Mg4Zn2S4TeSe (Cm)

Mg4Zn2S4TeSe was derived from Mg2ZnS2Se (Cmc21) by replacing 50% of the Se by Te in an ordered pattern.

How was it computed?
VASP relaxed the cell in PBEsol, with PBE PAW potentials (Mg, S, Zn, Se, Te), a 450 eV cutoff, Gaussian smearing of 0.02 eV. That geometry also served for the hybrid HSE06 (VASP).

Computing times, on virtual CPUs of a shared AMD EPYC server
Method | k-points | One run
PBEsol (VASP) | 4×4×4 | not given
r2SCAN (GPAW) | 4×4×4 | 10 min on 8 CPUs
HSE06 (VASP) | 3×3×2 | not given
DD-RSH-CAM (VASP) | 3×3×2 | not given
One run is the wall time to compute the 12-atom cell from scratch, at fixed geometry with those k-points, plus any analysis of its bands, orbitals and charges, which differs between methods. One run of DD-RSH-CAM (VASP) leaves out the run for its permittivity.

Spin-orbit coupling is left out of the properties listed below, though the crystal holds Te. The formation energy's elemental references include the S8 molecule.

Where are the atoms?
data_Mg4Zn2S4TeSe
_symmetry_space_group_name_H-M 'Cm'
_symmetry_Int_Tables_number 8
_cell_length_a 7.051
_cell_length_b 12.041
_cell_length_c 6.622
_cell_angle_alpha 90
_cell_angle_beta 90.22
_cell_angle_gamma 90
loop_
_atom_site_label
_atom_site_fract_x
_atom_site_fract_y
_atom_site_fract_z
Mg1 0.3478 0.3189 0.0083
Mg2 0.1626 0.1705 0.503
S1 0.3332 0.335 0.3765
S2 0.1672 0.1625 0.8745
Zn1 0.6756 0 0.4639
Zn2 0.308 0 0.9893
Te1 0.6557 0 0.8584
Se1 0.3392 0 0.3586

What is known of its stability?
At 0 K, PBEsol finds no imaginary vibration at the zone centre. Its PBEsol energy of mixing from Mg2ZnS2Se and Mg2ZnS2Te in the Cmc21 structure is +4 meV/atom.

What does the calculation predict?
Band gap (eV): PBEsol gives 2.43, HSE06 gives 3.59
Formation energy (eV/atom): PBEsol gives −1.082
Volume per atom (Å³): PBEsol gives 23.43
Mean static permittivity: PBEsol gives 8.0

In PBEsol the gap is direct; the valence edge is mainly S p and Te p; the conduction edge is mainly S s, Zn s and Mg s. Local-orbital vdW-DF2 in the program SIESTA disagrees on the volume per atom, giving 25.87 Å³.